Relaxed structures: LaGaO3

The amount of Nd in LaGaO3 was varied, by putting it in place of one La atom in cells of 40 and 20 atoms. In each cell the atoms and the lattice relaxed.

Nd substituting for La in LaGaO3 (R-3c), 12.5% Nd, spin-polarized, relaxed in PBEsol:
{"group": "R32", "cell": {"a": 11.034, "c": 13.251}, "sites": [["Ga", "6c", 0, 0, 0.2493], ["Ga", "18f", 0.0009, 0.5005, 0.7498], ["La", "3b", 0, 0, 0.5], ["La", "9d", 0, 0.4996, 0], ["La", "9e", 0, 0.4996, 0.5], ["Nd", "3a", 0, 0, 0], ["O", "9d", 0, 0.2835, 0], ["O", "9d", 0, 0.7869, 0], ["O", "9e", 0, 0.2174, 0.5], ["O", "9e", 0, 0.7167, 0.5], ["O", "18f", 0.0502, 0.1659, 0.1659], ["O", "18f", 0.0506, 0.8835, 0.6669]]}

Nd substituting for La in LaGaO3 (R-3c), 12.5% Nd, spin-polarized, relaxed in r2SCAN:
{"group": "R32", "cell": {"a": 11.051, "c": 13.325}, "sites": [["Ga", "6c", 0, 0, 0.2493], ["Ga", "18f", 0.0009, 0.5005, 0.7498], ["La", "3b", 0, 0, 0.5], ["La", "9d", 0, 0.4995, 0], ["La", "9e", 0, 0.4997, 0.5], ["Nd", "3a", 0, 0, 0], ["O", "9d", 0, 0.2814, 0], ["O", "9d", 0, 0.7847, 0], ["O", "9e", 0, 0.2195, 0.5], ["O", "9e", 0, 0.7189, 0.5], ["O", "18f", 0.0522, 0.1658, 0.1658], ["O", "18f", 0.0527, 0.8856, 0.6669]]}

Nd substituting for La in LaGaO3 (R-3c), 25% Nd, spin-polarized, relaxed in PBEsol:
{"group": "R32", "cell": {"a": 5.512, "c": 26.453}, "sites": [["Ga", "6c", 0, 0, 0.1246], ["Ga", "6c", 0, 0, 0.3747], ["La", "3b", 0, 0, 0.5], ["La", "6c", 0, 0, 0.2502], ["Nd", "3a", 0, 0, 0], ["O", "9d", 0, 0.576, 0], ["O", "9e", 0, 0.5656, 0.5], ["O", "18f", 0.001, 0.4345, 0.7494]]}

Nd substituting for La in LaGaO3 (R-3c), 25% Nd, spin-polarized, relaxed in r2SCAN:
{"group": "R32", "cell": {"a": 5.52, "c": 26.6}, "sites": [["Ga", "6c", 0, 0, 0.1246], ["Ga", "6c", 0, 0, 0.3747], ["La", "3b", 0, 0, 0.5], ["La", "6c", 0, 0, 0.2502], ["Nd", "3a", 0, 0, 0], ["O", "9d", 0, 0.5718, 0], ["O", "9e", 0, 0.5615, 0.5], ["O", "18f", 0.0011, 0.4386, 0.7494]]}
